Computed properties of LaAu3GeAl (P2/m)

LaAu3GeAl was built from LaAu3GaAl (P2/m; itself made from LaAg3Al2 by substitution) by replacing Ga by Ge.

Quantum ESPRESSO relaxed the cell in PBE, with PseudoDojo 0.4.1 norm-conserving PBE pseudopotentials, cutoffs of 90 Ry for the orbitals and 360 Ry for the density, and Gaussian smearing of 0.1 eV. A copy was also relaxed with the machine-learned potential PET-OMat-S.

Computing times, on virtual CPUs of a shared server
Method | k-points | One run
PBE (Quantum ESPRESSO) | 8×9×8 | 5.1 min on 16 CPUs
r2SCAN (VASP) | 8×9×8 | not given
PET-OMat-S | n/a | under 1 s on 1 CPU
One run is the wall time to compute the 6-atom cell from scratch, at fixed geometry with those k-points, plus any analysis of its bands, orbitals and charges, which differs between methods.

A machine-learned potential finds that this structure, once disturbed, distorts and gains at least 10 meV per atom. The density of states is a broadened average over interpolated bands, and can be 20% or more from the value at the Fermi level itself.

data_LaAu3GeAl
_symmetry_space_group_name_H-M 'P2/m'
_symmetry_Int_Tables_number 10
_cell_length_a 5.495
_cell_length_b 4.537
_cell_length_c 5.539
_cell_angle_alpha 90
_cell_angle_beta 116.14
_cell_angle_gamma 90
loop_
_atom_site_label
_atom_site_fract_x
_atom_site_fract_y
_atom_site_fract_z
Al1 0.5 0.5 0.5
Ge1 0.5 0.5 0
La1 0 0 0
Au1 0.6521 0 0.3442
Au2 0 0.5 0.5

Property | PBE | PET-OMat-S
Formation energy (eV/atom) | −0.562 | −0.572
Volume per atom (Å³) | 20.66 | 20.64
Bulk modulus (GPa) | n/a | 89
Density of states at E_F (states/eV per atom) | 0.40 | n/a

It has no band gap in PBE.

At 0 K, PET-OMat-S finds it unstable, with imaginary vibration at the zone centre (down to 29i cm⁻¹).